Relaxed structures: BiSbI6

In BiSbI6, every Bi atom was replaced by Sc, As, Y or In. Each began in the structure of BiSbI6, and the atoms and the lattice relaxed within its symmetry.

InSbI6 (R3), held on the lattice of BiSbI6, relaxed in PBE+D3(BJ) (VASP):
{"group": "R3", "cell": {"a": 7.458, "c": 20.557}, "sites": [["I", "9b", 0.0132, 0.6681, 0.4174], ["I", "9b", 0.0163, 0.3405, 0.2489], ["In", "3a", 0, 0, 0.667], ["Sb", "3a", 0, 0, 0.3339]]}
